Tetragonal Hf5Nb3C8 from first principles

This crystal was modelled from Hf5Nb3C8 (P4/mmm; itself made from HfC by substitution) by rearranging the Nb and Hf atoms into a pattern of space group P4mm.

PBEsol: plane-wave DFT (GPAW), gave the structure
SevenNet-l3i5: machine-learned potential, relaxed for itself

Computing times, on virtual CPUs of a shared server
Method | k-points | One run
PBEsol (GPAW) | 9×9×2 | 3.7 min on 8 CPUs
r2SCAN (VASP) | 9×9×2 | not given
SevenNet-l3i5 | n/a | 1.5 s on 1 CPU
One run is the wall time to compute the 16-atom cell from scratch, at fixed geometry with those k-points, plus any analysis of its bands, orbitals and charges, which differs between methods.

The density of states is a broadened average over interpolated bands, and can be 20% or more from the value at the Fermi level itself. The formation energy's elemental references include diamond-cubic C. The k-mesh alone can make changes of about 3% in the density of states, so its trend here is hardly resolved.

The crystal is tetragonal (P4mm). Its primitive cell in fractional coordinates:
a, b, c = 3.219, 3.219, 18.174 Å; α, β, γ = 90°, 90°, 90°
C 0 0 0.8705
C 0.5 0.5 0.7468
C 0 0 0.6214
C 0.5 0.5 0.5013
C 0 0 0.3776
C 0.5 0.5 0.2491
C 0 0 0.1218
C 0.5 0.5 0.9929
Nb 0.5 0.5 0.6226
Nb 0 0 0.5004
Nb 0.5 0.5 0.8703
Hf 0.5 0.5 0.376
Hf 0 0 0.995
Hf 0 0 0.7461
Hf 0 0 0.249
Hf 0.5 0.5 0.1219

Property | PBEsol | SevenNet-l3i5
Formation energy (eV/atom) | −0.863 | −0.836
Volume per atom (Å³) | 11.77 | 12.14
Bulk modulus (GPa) | n/a | 260
Density of states within 0.4 eV of E_F (states/eV per atom) | 0.26 | n/a

It has no band gap in PBEsol, and the states at the Fermi level are mainly Nb d, Hf d and C p.

At 0 K, SevenNet-l3i5 finds no imaginary vibration in a supercell of 64 atoms. In PBEsol another ordering, of space group P4/mmm, lies 5 meV/atom lower.